Relaxed structures: YbHO2

In YbHO2, a fraction x of the Yb atoms was replaced by La. Every composition used one cell of 8 atoms with 2 of these sites, and the atoms and the lattice relaxed.

YbHO2 (P21/m), relaxed in r2SCAN (VASP):
{"group": "P2_1/m", "cell": {"a": 4.228, "b": 3.531, "c": 5.808, "beta": 109.32}, "sites": [["H", "2e", 0.4849, 0.25, 0.0809], ["O", "2e", 0.2494, 0.25, 0.0619], ["O", "2e", 0.2675, 0.25, 0.5536], ["Yb", "2e", 0.1672, 0.75, 0.3116]]}

YbHO2 (P21/m), relaxed in PBEsol (VASP):
{"group": "P2_1/m", "cell": {"a": 4.211, "b": 3.51, "c": 5.781, "beta": 109.27}, "sites": [["H", "2e", 0.4898, 0.25, 0.0813], ["O", "2e", 0.2501, 0.25, 0.0616], ["O", "2e", 0.2677, 0.25, 0.5542], ["Yb", "2e", 0.1669, 0.75, 0.311]]}

YbHO2 (P21/m), relaxed in TPSS (VASP):
{"group": "P2_1/m", "cell": {"a": 4.248, "b": 3.55, "c": 5.838, "beta": 109.42}, "sites": [["H", "2e", 0.4848, 0.25, 0.0829], ["O", "2e", 0.2485, 0.25, 0.0632], ["O", "2e", 0.2678, 0.25, 0.5543], ["Yb", "2e", 0.1669, 0.75, 0.3115]]}

YbHO2 (P21/m), relaxed in mBEEF (VASP):
{"group": "P2_1/m", "cell": {"a": 4.219, "b": 3.546, "c": 5.822, "beta": 109.44}, "sites": [["H", "2e", 0.4813, 0.25, 0.075], ["O", "2e", 0.249, 0.25, 0.0605], ["O", "2e", 0.2649, 0.25, 0.5489], ["Yb", "2e", 0.1666, 0.75, 0.3134]]}

YbHO2 (P21/m), relaxed in HSE06 (VASP):
{"group": "P2_1/m", "cell": {"a": 4.226, "b": 3.538, "c": 5.811, "beta": 109.28}, "sites": [["H", "2e", 0.4819, 0.25, 0.0797], ["O", "2e", 0.2477, 0.25, 0.0624], ["O", "2e", 0.2668, 0.25, 0.5526], ["Yb", "2e", 0.1677, 0.75, 0.3122]]}

LaYbH2O4 (Pm), relaxed in PBEsol (VASP):
{"group": "Pm", "cell": {"a": 4.304, "b": 3.685, "c": 6.108, "beta": 108.35}, "sites": [["H", "1a", 0.4636, 0, 0.0344], ["H", "1b", 0.4974, 0.5, 0.8817], ["La", "1b", 0.1751, 0.5, 0.3209], ["O", "1a", 0.2449, 0, 0.0515], ["O", "1a", 0.2838, 0, 0.5816], ["O", "1b", 0.7371, 0.5, 0.9337], ["O", "1b", 0.7557, 0.5, 0.4891], ["Yb", "1a", 0.8423, 0, 0.7071]]}

LaYbH2O4 (Pm), relaxed in TPSS (VASP):
{"group": "Pm", "cell": {"a": 4.347, "b": 3.73, "c": 6.172, "beta": 108.53}, "sites": [["H", "1a", 0.4579, 0, 0.0354], ["H", "1b", 0.5037, 0.5, 0.8818], ["La", "1b", 0.1747, 0.5, 0.3218], ["O", "1a", 0.2432, 0, 0.0526], ["O", "1a", 0.2837, 0, 0.5812], ["O", "1b", 0.7396, 0.5, 0.932], ["O", "1b", 0.7554, 0.5, 0.4888], ["Yb", "1a", 0.8419, 0, 0.7064]]}

LaYbH2O4 (Pm), relaxed in mBEEF (VASP):
{"group": "Pm", "cell": {"a": 4.324, "b": 3.733, "c": 6.16, "beta": 108.55}, "sites": [["H", "1a", 0.4552, 0, 0.032], ["H", "1b", 0.506, 0.5, 0.8934], ["La", "1b", 0.1752, 0.5, 0.3236], ["O", "1a", 0.2418, 0, 0.0473], ["O", "1a", 0.2814, 0, 0.5747], ["O", "1b", 0.7385, 0.5, 0.9332], ["O", "1b", 0.759, 0.5, 0.4919], ["Yb", "1a", 0.8428, 0, 0.7039]]}

LaHO2 (P21/m), relaxed in r2SCAN (VASP):
{"group": "P2_1/m", "cell": {"a": 4.443, "b": 3.935, "c": 6.413, "beta": 107.33}, "sites": [["H", "2e", 0.4802, 0.25, 0.0693], ["La", "2e", 0.1698, 0.75, 0.307], ["O", "2e", 0.2589, 0.25, 0.0596], ["O", "2e", 0.2597, 0.25, 0.5378]]}

LaHO2 (P21/m), relaxed in TPSS (VASP):
{"group": "P2_1/m", "cell": {"a": 4.462, "b": 3.948, "c": 6.433, "beta": 107.62}, "sites": [["H", "2e", 0.4773, 0.25, 0.0712], ["La", "2e", 0.169, 0.75, 0.3075], ["O", "2e", 0.2557, 0.25, 0.0616], ["O", "2e", 0.26, 0.25, 0.5381]]}

LaHO2 (P21/m), relaxed in mBEEF (VASP):
{"group": "P2_1/m", "cell": {"a": 4.437, "b": 3.95, "c": 6.428, "beta": 107.55}, "sites": [["H", "2e", 0.4749, 0.25, 0.0653], ["La", "2e", 0.1685, 0.75, 0.3092], ["O", "2e", 0.2568, 0.25, 0.0595], ["O", "2e", 0.2577, 0.25, 0.5349]]}

LaHO2 (P21/m), relaxed in HSE06 (VASP):
{"group": "P2_1/m", "cell": {"a": 4.448, "b": 3.937, "c": 6.413, "beta": 107.59}, "sites": [["H", "2e", 0.475, 0.25, 0.0684], ["La", "2e", 0.1691, 0.75, 0.3083], ["O", "2e", 0.2555, 0.25, 0.0605], ["O", "2e", 0.2594, 0.25, 0.5372]]}
